Relaxed structures: SnSi7C8

Shear strain was applied to SnSi7C8 between [0001] and [1-100]. The strain is the decrease of the right angle between them, in hundredths of a radian. Indices refer to the conventional cell of the ordered crystal (R3m). Only the atoms relaxed in the strained cells.

SnSi7C8 (R3m), +1.2% shear strain between [0001] and [1-100], relaxed in PBEsol (VASP):
{"group": "Cm", "cell": {"a": 5.439, "b": 3.14, "c": 20.674, "beta": 94.34}, "sites": [["C", "2a", 0.0307, 0.5, 0.5919], ["C", "2a", 0.0382, 0, 0.1061], ["C", "2a", 0.1499, 0.5, 0.9543], ["C", "2a", 0.1574, 0, 0.4704], ["C", "2a", 0.2439, 0.5, 0.2267], ["C", "2a", 0.2771, 0, 0.8351], ["C", "2a", 0.4039, 0.5, 0.7135], ["C", "2a", 0.4503, 0, 0.3482], ["Si", "2a", 0.0001, 0.5, 0.5003], ["Si", "2a", 0.1198, 0.5, 0.865], ["Si", "2a", 0.1266, 0, 0.3785], ["Si", "2a", 0.2138, 0.5, 0.135], ["Si", "2a", 0.2467, 0, 0.7435], ["Si", "2a", 0.3735, 0.5, 0.6219], ["Si", "2a", 0.42, 0, 0.2567], ["Sn", "2a", 0.497, 0.5, 0.9999]]}

SnSi7C8 (R3m), +2.4% shear strain between [0001] and [1-100], relaxed in PBEsol (VASP):
{"group": "Cm", "cell": {"a": 5.439, "b": 3.14, "c": 20.654, "beta": 93.66}, "sites": [["C", "2a", 0.0306, 0.5, 0.5919], ["C", "2a", 0.0412, 0, 0.1061], ["C", "2a", 0.1485, 0.5, 0.9543], ["C", "2a", 0.1578, 0, 0.4704], ["C", "2a", 0.2458, 0.5, 0.2266], ["C", "2a", 0.2758, 0, 0.8351], ["C", "2a", 0.4032, 0.5, 0.7135], ["C", "2a", 0.4513, 0, 0.3482], ["Si", "2a", 0.118, 0.5, 0.865], ["Si", "2a", 0.1269, 0, 0.3785], ["Si", "2a", 0.2162, 0.5, 0.135], ["Si", "2a", 0.2455, 0, 0.7436], ["Si", "2a", 0.3729, 0.5, 0.6219], ["Si", "2a", 0.4213, 0, 0.2567], ["Si", "2a", 0.4999, 0, 0.5003], ["Sn", "2a", 0.4942, 0.5, 0.9999]]}

SnSi7C8 (R3m), +3.6% shear strain between [0001] and [1-100], relaxed in PBEsol (VASP):
{"group": "Cm", "cell": {"a": 5.44, "b": 3.14, "c": 20.634, "beta": 92.98}, "sites": [["C", "2a", 0.0305, 0.5, 0.5918], ["C", "2a", 0.0445, 0, 0.106], ["C", "2a", 0.1473, 0.5, 0.9544], ["C", "2a", 0.1579, 0, 0.4704], ["C", "2a", 0.2477, 0.5, 0.2266], ["C", "2a", 0.2745, 0, 0.8351], ["C", "2a", 0.4025, 0.5, 0.7135], ["C", "2a", 0.452, 0, 0.3482], ["Si", "2a", 0.1162, 0.5, 0.8651], ["Si", "2a", 0.127, 0, 0.3785], ["Si", "2a", 0.2188, 0.5, 0.1349], ["Si", "2a", 0.2443, 0, 0.7436], ["Si", "2a", 0.3722, 0.5, 0.6219], ["Si", "2a", 0.4225, 0, 0.2567], ["Si", "2a", 0.4995, 0, 0.5003], ["Sn", "2a", 0.4915, 0.5, 0]]}
